Computed properties of Mg2ZnAs2 (I4/mmm)

Mg2ZnAs2 was built from Cd2ZnN2 (I4/mmm; itself made from Ca2ZnN2 by substitution) by replacing Cd by Mg, then replacing N by As.

PBEsol: plane-wave DFT (VASP), gave the structure
PET-OMat-S: machine-learned potential, relaxed for itself
r2SCAN+D3(BJ): meta-GGA DFT (VASP), relaxed for itself
PBE: plane-wave DFT (GPAW), relaxed for itself

Computing times, on virtual CPUs of a shared server
Method | k-points | One run
PBEsol (VASP) | 10×10×10 | not given
PBE (GPAW) | 10×10×10 | 3 min on 8 CPUs
r2SCAN+D3(BJ) (VASP) | 10×10×10 | not given
PET-OMat-S | n/a | under 1 s on 1 CPU
One run is the wall time to compute the 5-atom cell from scratch, at fixed geometry with those k-points, plus any analysis of its bands, orbitals and charges, which differs between methods.

A machine-learned potential finds that this structure, once disturbed, distorts and gains at least 59 meV per atom. The density of states is a broadened average over interpolated bands, and can be 20% or more from the value at the Fermi level itself.

Method | Formation energy (eV/atom) | Volume per atom (Å³) | Density of states at E_F (states/eV per atom) | Highest phonon at Γ (cm⁻¹)
PBEsol | −0.250 | 22.86 | 0.19 | 327
PET-OMat-S | −0.290 | 23.64 | n/a | 315
r2SCAN+D3(BJ) | n/a | 22.63 | 0.07 | n/a
PBE | n/a | 23.73 | 0.15 | n/a

It has no band gap in PBEsol, and the states at the Fermi level are mainly As p.

At 0 K, PBEsol finds it unstable, with imaginary vibration at the zone centre (down to 27i cm⁻¹).

The crystal is tetragonal (I4/mmm). Its primitive cell in POSCAR format:
Mg2ZnAs2
1.0
-2.7443 0 2.7443
-2.7443 0 -2.7443
0 -7.5882 2.7443
As Zn Mg
2 1 2
Direct
0.8492 0.1508 0.3016
0.1508 0.8492 0.6984
0 0 0
0.6689 0.3311 0.6621
0.3311 0.6689 0.3379